Relaxed structures: Sn2Si3CGe4

Hydrostatic pressure was applied to Sn2Si3CGe4. The atoms and the lattice relaxed at each pressure.

Sn2Si3CGe4 (R3m), unstable to distortion according to a learned potential, relaxed in PBEsol (Quantum ESPRESSO):
{"group": "R3m", "cell": {"a": 3.916, "c": 48.887}, "sites": [["C", "3a", 0, 0, 0.4558], ["Ge", "3a", 0, 0, 0.0539], ["Ge", "3a", 0, 0, 0.246], ["Ge", "3a", 0, 0, 0.6443], ["Ge", "3a", 0, 0, 0.8473], ["Si", "3a", 0, 0, 0.1968], ["Si", "3a", 0, 0, 0.5957], ["Si", "3a", 0, 0, 0.7983], ["Sn", "3a", 0, 0, 0.001], ["Sn", "3a", 0, 0, 0.411]]}

Sn2Si3CGe4 (R3m), unstable to distortion according to a learned potential, relaxed in vdW-DF (SIESTA):
{"group": "R3m", "cell": {"a": 4.078, "c": 50.483}, "sites": [["C", "3a", 0, 0, 0.4554], ["Ge", "3a", 0, 0, 0.054], ["Ge", "3a", 0, 0, 0.2462], ["Ge", "3a", 0, 0, 0.6444], ["Ge", "3a", 0, 0, 0.8476], ["Si", "3a", 0, 0, 0.1969], ["Si", "3a", 0, 0, 0.5957], ["Si", "3a", 0, 0, 0.7985], ["Sn", "3a", 0, 0, 0.0006], ["Sn", "3a", 0, 0, 0.4106]]}

Sn2Si3CGe4 (R3m), at 2 GPa, relaxed in PBEsol (Quantum ESPRESSO):
{"group": "R3m", "cell": {"a": 3.881, "c": 48.58}, "sites": [["C", "3a", 0, 0, 0.4561], ["Ge", "3a", 0, 0, 0.0539], ["Ge", "3a", 0, 0, 0.2458], ["Ge", "3a", 0, 0, 0.644], ["Ge", "3a", 0, 0, 0.8472], ["Si", "3a", 0, 0, 0.1967], ["Si", "3a", 0, 0, 0.5955], ["Si", "3a", 0, 0, 0.7983], ["Sn", "3a", 0, 0, 0.001], ["Sn", "3a", 0, 0, 0.4113]]}

Sn2Si3CGe4 (R3m), at 2 GPa, relaxed in vdW-DF (SIESTA):
{"group": "R3m", "cell": {"a": 4.028, "c": 50.009}, "sites": [["C", "3a", 0, 0, 0.5443], ["Ge", "3a", 0, 0, 0.1525], ["Ge", "3a", 0, 0, 0.3557], ["Ge", "3a", 0, 0, 0.754], ["Ge", "3a", 0, 0, 0.946], ["Si", "3a", 0, 0, 0.2015], ["Si", "3a", 0, 0, 0.4044], ["Si", "3a", 0, 0, 0.8032], ["Sn", "3a", 0, 0, 0.5892], ["Sn", "3a", 0, 0, 0.9992]]}

Sn2Si3CGe4 (R3m), at 4 GPa, relaxed in PBEsol (Quantum ESPRESSO):
{"group": "R3m", "cell": {"a": 3.842, "c": 48.297}, "sites": [["C", "3a", 0, 0, 0.5436], ["Ge", "3a", 0, 0, 0.1529], ["Ge", "3a", 0, 0, 0.3561], ["Ge", "3a", 0, 0, 0.7543], ["Ge", "3a", 0, 0, 0.9461], ["Si", "3a", 0, 0, 0.2017], ["Si", "3a", 0, 0, 0.4045], ["Si", "3a", 0, 0, 0.8034], ["Sn", "3a", 0, 0, 0.5885], ["Sn", "3a", 0, 0, 0.9988]]}

Sn2Si3CGe4 (R3m), at 4 GPa, relaxed in vdW-DF (SIESTA):
{"group": "R3m", "cell": {"a": 3.985, "c": 49.581}, "sites": [["C", "3a", 0, 0, 0.456], ["Ge", "3a", 0, 0, 0.0539], ["Ge", "3a", 0, 0, 0.246], ["Ge", "3a", 0, 0, 0.6441], ["Ge", "3a", 0, 0, 0.8474], ["Si", "3a", 0, 0, 0.1968], ["Si", "3a", 0, 0, 0.5955], ["Si", "3a", 0, 0, 0.7985], ["Sn", "3a", 0, 0, 0.0008], ["Sn", "3a", 0, 0, 0.411]]}

Sn2Si3CGe4 (R3m), at 6 GPa, relaxed in PBEsol (Quantum ESPRESSO):
{"group": "R3m", "cell": {"a": 3.811, "c": 48.04}, "sites": [["C", "3a", 0, 0, 0.5433], ["Ge", "3a", 0, 0, 0.153], ["Ge", "3a", 0, 0, 0.3563], ["Ge", "3a", 0, 0, 0.7544], ["Ge", "3a", 0, 0, 0.9462], ["Si", "3a", 0, 0, 0.2017], ["Si", "3a", 0, 0, 0.4046], ["Si", "3a", 0, 0, 0.8034], ["Sn", "3a", 0, 0, 0.5883], ["Sn", "3a", 0, 0, 0.9987]]}

Sn2Si3CGe4 (R3m), at 6 GPa, relaxed in vdW-DF (SIESTA):
{"group": "R3m", "cell": {"a": 3.945, "c": 49.261}, "sites": [["C", "3a", 0, 0, 0.4562], ["Ge", "3a", 0, 0, 0.0539], ["Ge", "3a", 0, 0, 0.2458], ["Ge", "3a", 0, 0, 0.644], ["Ge", "3a", 0, 0, 0.8473], ["Si", "3a", 0, 0, 0.1967], ["Si", "3a", 0, 0, 0.5955], ["Si", "3a", 0, 0, 0.7984], ["Sn", "3a", 0, 0, 0.001], ["Sn", "3a", 0, 0, 0.4112]]}
